Relaxed structures: NbTe2

Biaxial strain was applied to a sheet of NbTe2 in its plane. Positive strain is tensile. Only the atoms relaxed in the strained cells.

A sheet of NbTe2, relaxed in PBE (ABINIT):
3
Lattice="3.2021 -1.8487 0 0 3.6974 0 0 0 16.6528" pbc="T T F"
Te 1.067 1.849 6.484
Nb 0 0 8.326
Te 1.067 1.849 10.169

A sheet of NbTe2, -1.2% biaxial strain in its plane, relaxed in PBE (ABINIT):
3
Lattice="3.1635 -1.8264 0 0 3.6529 0 0 0 16.6528" pbc="T T F"
Te 1.054 1.826 6.465
Nb 0 0 8.326
Te 1.054 1.826 10.188

A sheet of NbTe2, +1.2% biaxial strain in its plane, relaxed in PBE (ABINIT):
3
Lattice="3.2403 -1.8708 0 0 3.7416 0 0 0 16.6528" pbc="T T F"
Te 1.08 1.871 6.5
Nb 0 0 8.326
Te 1.08 1.871 10.153

A sheet of NbTe2, +2.4% biaxial strain in its plane, relaxed in PBE (ABINIT):
3
Lattice="3.2787 -1.893 0 0 3.786 0 0 0 16.6528" pbc="T T F"
Te 1.093 1.893 6.515
Nb 0 0 8.326
Te 1.093 1.893 10.137
